Relaxed structures: LaTaO4

A uniaxial stress strained LaTaO4 along [110]. Positive strain is tensile. Indices refer to the conventional cell of the ordered crystal (I-4m2). The atoms and the rest of the lattice relaxed, so that the only stress is the imposed one.

LaTaO4 (I-4m2), -0.5% uniaxial strain along [110], relaxed in PBEsol (VASP):
{"group": "F222", "cell": {"a": 5.657, "b": 5.702, "c": 11.908}, "sites": [["La", "4d", 0.25, 0.25, 0.75], ["O", "8g", 0, 0, 0.1656], ["O", "8h", 0.25, 0.25, 0.5195], ["Ta", "4a", 0, 0, 0]]}

LaTaO4 (I-4m2), +0.5% uniaxial strain along [110], relaxed in PBEsol (VASP):
{"group": "F222", "cell": {"a": 5.667, "b": 5.713, "c": 11.882}, "sites": [["La", "4c", 0.25, 0.25, 0.25], ["O", "8g", 0, 0, 0.1659], ["O", "8h", 0.25, 0.25, 0.0193], ["Ta", "4a", 0, 0, 0]]}

LaTaO4 (I-4m2), +1% uniaxial strain along [110], relaxed in PBEsol (VASP):
{"group": "F222", "cell": {"a": 5.65, "b": 5.742, "c": 11.869}, "sites": [["La", "4c", 0.25, 0.25, 0.25], ["O", "8g", 0, 0, 0.166], ["O", "8h", 0.25, 0.25, 0.0193], ["Ta", "4a", 0, 0, 0]]}

LaTaO4 (I-4m2), +1% uniaxial strain along [110], other dimensions held, relaxed in PBEsol (VASP):
{"group": "F222", "cell": {"a": 5.685, "b": 5.742, "c": 11.895}, "sites": [["La", "4c", 0.25, 0.25, 0.25], ["O", "8g", 0, 0, 0.1658], ["O", "8h", 0.25, 0.25, 0.0192], ["Ta", "4a", 0, 0, 0]]}
